Magnetic moments of Ta6Co8Zn15 (Fm-3m)

The starting structure is that of Be15Ta6Cu8 (Fm-3m), with Cu replaced by Co, and Be replaced by Zn.

VASP relaxed the atoms and the lattice in PBE, with PBE PAW potentials (Co, Zn, Ta_pv), a 520 eV cutoff, Gaussian smearing of 0.1 eV and 4×4×4 k-points along the computed cell's own vectors. The spins are collinear and spin–orbit coupling is left out, so no moment has an orbital part. An atom's moment is the part within a sphere round it, so the atoms' moments needn't add up to the cell's.

Computing times, on virtual CPUs of a shared Intel Xeon server
Method | k-points | Work | Runs | Total CPU time
PBE (VASP) | 4×4×4 | 1 cell of 29 atoms, relaxed | 5 | 3.9 h
A total includes any relaxation, mostly from another method's geometry, and further runs for band edges, spin states, other properties or references, whose cells and meshes can differ.

The PBE formation energy is against the pure elements, each relaxed by the same method, and has no fitted corrections. In a test on known compounds, such values lay typically 0.05 eV per atom from measured enthalpies, and over 0.18 in one case of ten. It doesn't show whether the crystal is stable against other compounds.

The crystal is cubic (Fm-3m). Its 29-atom cell in JSON:
{"lattice_angstrom": [[0.0, 5.9196, 5.9196], [5.9196, 0.0, 5.9196], [5.9196, 5.9196, 0.0]], "species": ["Co", "Co", "Co", "Co", "Co", "Co", "Co", "Co", "Zn", "Zn", "Zn", "Zn", "Zn", "Zn", "Zn", "Zn", "Zn", "Zn", "Zn", "Zn", "Zn", "Zn", "Zn", "Ta", "Ta", "Ta", "Ta", "Ta", "Ta"], "fractional": [[0.1189, 0.6433, 0.1189], [0.8811, 0.8811, 0.3567], [0.3567, 0.8811, 0.8811], [0.8811, 0.8811, 0.8811], [0.6433, 0.1189, 0.1189], [0.1189, 0.1189, 0.1189], [0.1189, 0.1189, 0.6433], [0.8811, 0.3567, 0.8811], [0.0, 0.0, 0.0], [0.0, 0.0, 0.5], [0.5, 0.0, 0.0], [0.0, 0.5, 0.5], [0.5, 0.5, 0.0], [0.5, 0.0, 0.5], [0.0, 0.5, 0.0], [0.339, 0.9831, 0.339], [0.661, 0.661, 0.0169], [0.0169, 0.661, 0.661], [0.661, 0.661, 0.661], [0.9831, 0.339, 0.339], [0.339, 0.339, 0.339], [0.339, 0.339, 0.9831], [0.661, 0.0169, 0.661], [0.7459, 0.7459, 0.2541], [0.7459, 0.2541, 0.2541], [0.2541, 0.7459, 0.7459], [0.7459, 0.2541, 0.7459], [0.2541, 0.7459, 0.2541], [0.2541, 0.2541, 0.7459]]}

Spin moments in μB, in the same order of atoms:
PBE: 0.00 0.00 0.00 0.00 0.00 0.00 0.00 0.00 0.00 0.00 0.00 0.00 0.00 0.00 0.00 0.00 0.00 0.00 0.00 0.00 0.00 0.00 0.00 0.00 0.00 0.00 0.00 0.00 0.00

Net spin moment of the 29-atom cell: PBE gives 0.00 μB
Formation energy: PBE gives −0.044 eV/atom
Volume: PBE gives 14.31 Å³ per atom

In PBE the state given has no atom with a moment of 0.1 μB or more, and no gap or one of under 0.1 eV. Its spins started with sizes of 2.5 μB on Co. The crystal was first relaxed from a start with parallel spins, and two other patterns of signs were then tried at that geometry. Both ended with much the same moments as the first. An order that wasn't tried may lie lower. The relaxation kept the symmetry of the atoms and their starting spins. Any distortions of under 0.02 Å were then averaged out.